Relaxed structures: Ba2IrO4

In Ba2IrO4, every Ba atom was replaced by Ca, Sr or Pb. Each began in the structure of Ba2IrO4, and the atoms and the lattice relaxed within its symmetry.

Ba2IrO4 (P4/mmm), spin-polarized, relaxed in r2SCAN (VASP):
{"group": "P4/mmm", "cell": {"a": 6.07, "c": 3.625}, "sites": [["Ba", "2e", 0, 0.5, 0.5], ["Ir", "1a", 0, 0, 0], ["O", "4j", 0.2234, 0.2234, 0]]}

Ba2IrO4 (P4/mmm), spin-polarized, relaxed in PBEsol (VASP):
{"group": "P4/mmm", "cell": {"a": 6.015, "c": 3.571}, "sites": [["Ba", "2e", 0, 0.5, 0.5], ["Ir", "1a", 0, 0, 0], ["O", "4j", 0.225, 0.225, 0]]}

Ca2IrO4 (P4/mmm), unstable to distortion according to a learned potential, relaxed in PBEsol (VASP):
{"group": "P4/mmm", "cell": {"a": 5.591, "c": 2.968}, "sites": [["Ca", "2e", 0, 0.5, 0.5], ["Ir", "1a", 0, 0, 0], ["O", "4j", 0.2428, 0.2428, 0]]}

Sr2IrO4 (P4/mmm), spin-polarized, relaxed in PBEsol (VASP):
{"group": "P4/mmm", "cell": {"a": 5.784, "c": 3.352}, "sites": [["Ir", "1a", 0, 0, 0], ["O", "4j", 0.2336, 0.2336, 0], ["Sr", "2e", 0, 0.5, 0.5]]}

Pb2IrO4 (P4/mmm), unstable to distortion according to a learned potential, relaxed in PBEsol (VASP):
{"group": "P4/mmm", "cell": {"a": 5.966, "c": 3.126}, "sites": [["Ir", "1a", 0, 0, 0], ["O", "4j", 0.2282, 0.2282, 0], ["Pb", "2e", 0, 0.5, 0.5]]}

Pb2IrO4 (P4/mmm), held on the lattice of Ba2IrO4, spin-polarized, relaxed in r2SCAN (VASP):
{"group": "P4/mmm", "cell": {"a": 6.081, "c": 3.624}, "sites": [["Ir", "1a", 0, 0, 0], ["O", "4j", 0.2231, 0.2231, 0], ["Pb", "2e", 0, 0.5, 0.5]]}

Pb2IrO4 (P4/mmm), held on the lattice of Ba2IrO4, spin-polarized, relaxed in PBEsol (VASP):
{"group": "P4/mmm", "cell": {"a": 6.015, "c": 3.571}, "sites": [["Ir", "1a", 0, 0, 0], ["O", "4j", 0.2248, 0.2248, 0], ["Pb", "2e", 0, 0.5, 0.5]]}
